Fe2Rh5AuAl4 (I4/mmm)

Fe2Rh5AuAl4 was built from FeRh3Al2 (P4/mmm) by replacing 16.7% of the Rh by Au in an ordered pattern.

Method
PBEsol: plane-wave DFT (VASP), gave the structure
MACE-MPA-0: machine-learned potential, relaxed for itself

Computing times, on virtual CPUs of a shared Intel Xeon server
Method | k-points | One run
PBEsol (VASP) | 8×8×8 | not given
MACE-MPA-0 | n/a | under 1 s on 1 CPU
PBEsol+DMFT (w2dynamics) | 8×8×8 | 12 min on 16 CPUs
One run is the wall time to compute the 12-atom cell from scratch, at fixed geometry with those k-points, plus any analysis of its bands, orbitals and charges, which differs between methods. DMFT's k-points and times are for primitive cells, which can have fewer atoms, and one run covers its bands and all the iterations of its loop.

The density of states is a broadened average over interpolated bands, and can be 20% or more from the value at the Fermi level itself. Bulk Fe2Rh5AuAl4 was computed with parallel spins. At its relaxed geometry under PBEsol, one antiparallel start ends about 25 meV per magnetic atom higher, and no other order was tried. The k-mesh alone can make changes of about 3% in the density of states, so its trend here is hardly resolved.

Properties
Property | PBEsol | MACE-MPA-0
Formation energy (eV/atom) | −0.587 | −0.627
Spin moment per atom (μB) | 0.61 | n/a
Volume per atom (Å³) | 13.49 | 13.99
Bulk modulus (GPa) | n/a | 191
Density of states within 0.4 eV of E_F (states/eV per atom) | 0.55 | n/a

It has no band gap in PBEsol, and the states at the Fermi level are mainly Fe d and Rh d. Dynamical mean-field theory (PBEsol+DMFT in w2dynamics; U = 6.6 eV and J = 0.82 eV on Fe d; U = 4.5 eV and J = 0.67 eV on Rh d) describes the paramagnet at 600 K. Such results depend on U and J. The paramagnet is a bad metal, in which d electrons of Fe scatter too strongly to form quasiparticles, so it has no mass enhancement. It has unscreened d moments of up to 2.8 μB.

Stability
At 0 K, MACE-MPA-0 finds no imaginary vibration in a supercell of 48 atoms.

Structure
The crystal is tetragonal, I4/mmm (No. 139), with a = 4.077 Å, c = 19.476 Å. Its sites are Al 8g (0, 1/2, 0.0902); Fe 4d (0, 1/2, 1/4); Au 2b (0, 0, 1/2); Rh 2a (0, 0, 0), 4e (0, 0, 0.3313), 4e (0, 0, 0.1649).